ZrSnS4 (P2/m)

The starting structure is that of SnS2 (P-3m1), with half of the Sn replaced by Zr in one ordered arrangement.

The geometry is from PBE+D3(BJ) (our DFT code, 420 eV cutoff) under symmetry constraints. Single-point runs followed with the hybrid HSE06 (our DFT code). Values from the machine-learned potential PET-MAD-S 1.6+D3(BJ) follow a separate relaxation.

Computing times, on virtual CPUs of a shared Intel Xeon (Granite Rapids) server
Method | k-points | One run
PBE+D3(BJ) (our DFT code) | 7×10×6 | 1.8 min on 1 CPU
SCAN (VASP) | 7×10×6 | not given
HSE06 (our DFT code) | 4×6×3 | 2.1 min on 2 CPUs
PET-MAD-S 1.6+D3(BJ) | n/a | under 1 s on 1 CPU
One run is the wall time to compute the 6-atom cell from scratch, at fixed geometry with those k-points, plus any analysis of its bands, orbitals and charges, which differs between methods.

The HSE06 k-mesh misses a band edge, which was reached by a step of 0.40 eV along the PBE+D3(BJ) bands. The formation energy's elemental references include the S8 molecule.

data_ZrSnS4
_symmetry_space_group_name_H-M 'P2/m'
_symmetry_Int_Tables_number 10
_cell_length_a 5.747
_cell_length_b 3.642
_cell_length_c 6.407
_cell_angle_alpha 90
_cell_angle_beta 91.97
_cell_angle_gamma 90
loop_
_atom_site_label
_atom_site_fract_x
_atom_site_fract_y
_atom_site_fract_z
S1 0.2551 0 0.6706
S2 0.2571 0.5 0.1663
Zr1 0 0 0
Sn1 0 0.5 0.5

Property | Method and value
Band gap (eV) | PBE+D3(BJ) gives 0.00, HSE06 gives 0.56
Formation energy (eV/atom) | PBE+D3(BJ) gives −1.042, PET-MAD-S 1.6+D3(BJ) gives −1.212
Volume per atom (Å³) | PBE+D3(BJ) gives 22.34, PET-MAD-S 1.6+D3(BJ) gives 23.00
Bulk modulus (GPa) | PBE+D3(BJ) gives 36, PET-MAD-S 1.6+D3(BJ) gives 35
Shear modulus (GPa) | PBE+D3(BJ) gives 22, PET-MAD-S 1.6+D3(BJ) gives 22

It has no band gap in PBE+D3(BJ).

At 0 K, PBE+D3(BJ) finds no imaginary vibration at the zone centre.